Relaxed structures: K2NaInSb2

One point defect at a time was put into K2NaInSb2: In vacancy; Sb vacancy (4-fold site); Sb vacancy (9-fold site). The perfect cell has 24 atoms. Its lattice was held, and the atoms relaxed.

A neutral In vacancy in K2NaInSb2 (Cmce), 24-atom cell, spin-polarized, relaxed in r2SCAN:
23
Lattice="0 0 7.0344 7.0474 -8.2395 0 7.0474 8.2395 0" pbc="T T T"
In 1.856 0 0
Na 5.347 0 0
Na 8.773 0 0
In 12.253 0 0
Sb 7.048 6.491 1.448
Sb 10.702 1.851 1.595
K 7.072 2.768 1.571
K 3.518 -2.827 1.711
Sb 3.494 1.734 1.771
K 10.512 -2.773 1.917
K 7.08 -5.323 1.968
Sb 7.017 -1.653 2.089
Na 1.639 0 3.517
In 5.149 0 3.517
Na 12.319 0 3.517
Sb 7.017 1.653 4.945
K 10.512 2.773 5.118
K 7.08 5.323 5.067
Sb 3.494 -1.734 5.264
K 3.518 2.827 5.323
Sb 10.702 -1.851 5.44
K 7.072 -2.768 5.464
Sb 7.048 -6.491 5.587

A neutral In vacancy in K2NaInSb2 (Cmce), 24-atom cell, spin-polarized, relaxed in PBEsol:
23
Lattice="0 0 6.9649 6.984 -8.1878 0 6.984 8.1878 0" pbc="T T T"
In 1.844 0 0
Na 5.308 0 0
Na 8.694 0 0
In 12.133 0 0
Sb 6.995 6.441 1.436
Sb 10.595 1.841 1.585
K 7.018 2.757 1.554
K 3.502 -2.826 1.686
Sb 3.465 1.736 1.757
K 6.997 -5.289 1.932
K 10.415 -2.738 1.895
Sb 6.96 -1.653 2.076
Na 1.616 0 3.482
In 5.105 0 3.482
Na 12.186 0 3.482
Sb 6.96 1.653 4.889
K 6.997 5.289 5.033
K 10.415 2.738 5.069
Sb 3.465 -1.736 5.208
K 3.502 2.826 5.279
K 7.018 -2.757 5.411
Sb 10.595 -1.841 5.38
Sb 6.995 -6.441 5.529

A neutral Sb vacancy (4-fold site) in K2NaInSb2 (Cmce), 24-atom cell, spin-polarized, relaxed in r2SCAN:
23
Lattice="0 0 7.0344 7.0474 -8.2395 0 7.0474 8.2395 0" pbc="T T T"
In 12.279 0.008 0.044
Sb 7.074 6.494 1.542
K 7.002 2.834 1.555
K 3.524 -2.81 1.759
K 10.571 -2.839 1.759
Sb 10.571 1.747 1.759
Sb 3.524 1.779 1.759
K 7.093 -5.406 1.962
Sb 7.021 -1.746 1.975
In 8.863 0.008 3.473
Na 12.449 0.022 3.526
Na 1.798 0.011 3.647
In 5.117 -0.037 3.557
Sb 7.074 1.767 4.949
K 6.914 5.392 5.154
Sb 10.571 -1.687 5.276
K 10.571 2.667 5.276
K 3.524 2.858 5.276
K 7.181 -2.847 5.397
Sb 7.021 -6.472 5.603
Na 5.249 0.011 6.904
In 1.93 -0.037 6.994
Na 8.693 0.022 7.026

A neutral Sb vacancy (4-fold site) in K2NaInSb2 (Cmce), 24-atom cell, spin-polarized, relaxed in PBEsol (doubtful):
23
Lattice="0 0 6.9649 6.984 -8.1878 0 6.984 8.1878 0" pbc="T T T"
In 12.165 0.004 0.041
K 6.941 2.823 1.535
Sb 7.019 6.433 1.51
K 3.492 -2.808 1.741
K 10.476 -2.818 1.741
Sb 10.476 1.749 1.741
Sb 3.492 1.791 1.741
K 7.027 -5.365 1.947
Sb 6.949 -1.755 1.973
In 8.787 0.004 3.441
In 5.075 -0.018 3.519
Na 12.344 0.02 3.487
Na 1.788 -0.008 3.612
Sb 7.011 1.772 4.899
K 6.857 5.349 5.095
Sb 10.476 -1.69 5.224
K 10.476 2.664 5.224
K 3.492 2.843 5.224
K 7.111 -2.838 5.352
Sb 6.957 -6.416 5.549
Na 5.196 -0.008 6.835
In 1.909 -0.018 6.929
Na 8.608 0.02 6.96

A neutral Sb vacancy (9-fold site) in K2NaInSb2 (Cmce), 24-atom cell, spin-polarized, relaxed in r2SCAN:
23
Lattice="0 0 7.0344 7.0474 -8.2395 0 7.0474 8.2395 0" pbc="T T T"
Sb 7.047 6.499 1.462
K 3.58 -2.829 1.746
K 10.515 -2.829 1.746
Sb 3.571 1.745 1.714
Sb 10.523 1.745 1.714
K 7.047 -5.392 1.895
K 7.047 2.827 1.854
Sb 7.047 -1.686 2.003
Na 1.733 -0.008 3.47
Na 12.362 -0.008 3.47
In 5.321 0.102 3.646
In 8.774 0.102 3.646
K 7.047 5.547 5.117
Sb 3.511 -1.795 5.26
Sb 10.583 -1.795 5.26
K 3.381 2.832 5.254
K 10.714 2.832 5.254
K 7.047 -2.887 5.415
Sb 7.047 -6.586 5.549
In 1.896 -0.037 7.023
Na 5.33 -0.042 7.003
Na 8.765 -0.042 7.003
In 12.199 -0.037 7.023

A neutral Sb vacancy (9-fold site) in K2NaInSb2 (Cmce), 24-atom cell, spin-polarized, relaxed in PBEsol:
23
Lattice="0 0 6.9649 6.984 -8.1878 0 6.984 8.1878 0" pbc="T T T"
Sb 6.984 6.448 1.44
K 3.55 -2.814 1.723
K 10.418 -2.814 1.723
Sb 3.55 1.738 1.714
Sb 10.418 1.738 1.714
K 6.984 2.827 1.833
K 6.984 -5.354 1.882
Sb 6.984 -1.707 1.974
Na 1.708 -0.005 3.442
Na 12.26 -0.005 3.442
In 5.283 0.093 3.606
In 8.685 0.093 3.606
K 6.984 5.489 5.074
Sb 3.482 -1.792 5.197
Sb 10.486 -1.792 5.197
K 3.363 2.817 5.206
K 10.605 2.817 5.206
K 6.984 -2.87 5.361
Sb 6.984 -6.517 5.514
Na 5.3 -0.028 6.923
Na 8.668 -0.028 6.923
In 1.886 -0.036 6.953
In 12.082 -0.036 6.953
